Monoclinic MgZn3Se4 from first principles

This crystal was modelled from MgZn3O4 (Cm; itself made from ZnO by substitution) by replacing O by Se.

Structure relaxed by PBEsol in the program GPAW. Also run on that structure: the hybrid HSEsol (VASP) and SCAN (VASP). Relaxed separately: the machine-learned potential SevenNet-l3i5+D3(BJ).

Computing times, on virtual CPUs of a shared server
Method | k-points | One run
PBEsol (GPAW) | 7×5×7 | 7.8 min on 8 CPUs
SCAN (VASP) | 7×5×7 | not given
HSEsol (VASP) | 4×3×4 | not given
SevenNet-l3i5+D3(BJ) | n/a | under 1 s on 1 CPU
One run is the wall time to compute the 8-atom cell from scratch, at fixed geometry with those k-points, plus any analysis of its bands, orbitals and charges, which differs between methods.

Monoclinic, Cm (No. 8), with a = 14.961 Å, b = 4.029 Å, c = 6.991 Å, β = 117.8°
Se 2a (0.0605, 0, 0.384), 2a (0.8056, 0, 0.475), 2a (0.5674, 0, 0.910), 2a (0.3118, 0, 0.976)
Mg 2a (0.9986, 0, 0.667)
Zn 2a (0.2453, 0, 0.579), 2a (0.7518, 0, 0.086), 2a (0.4983, 0, 0.163)

Mg has 4 Se at 2.52 to 2.55 Å; Zn has 4 Se at 2.43 to 2.48 Å.

Property | Method and value
Band gap (eV) | PBEsol gives 1.45, HSEsol gives 2.55, SCAN gives 2.06
Formation energy (eV/atom) | PBEsol gives −0.790, SevenNet-l3i5+D3(BJ) gives −0.790
Volume per atom (Å³) | PBEsol gives 23.31, SevenNet-l3i5+D3(BJ) gives 23.59
Bulk modulus (GPa) | SevenNet-l3i5+D3(BJ) gives 59
Harmonic-mean electron mass (m_e) | PBEsol gives 0.114, SCAN gives 0.143
Harmonic-mean hole mass (m_e) | PBEsol gives 0.32, SCAN gives 0.39

In PBEsol the gap is direct; the valence edge is mainly Se p; the conduction edge is mainly Zn s and Se s. Local-orbital vdW-DF2 in the program SIESTA disagrees on the volume per atom, giving 26.61 Å³.

At 0 K, PBEsol in the program VASP finds no imaginary vibration at the zone centre.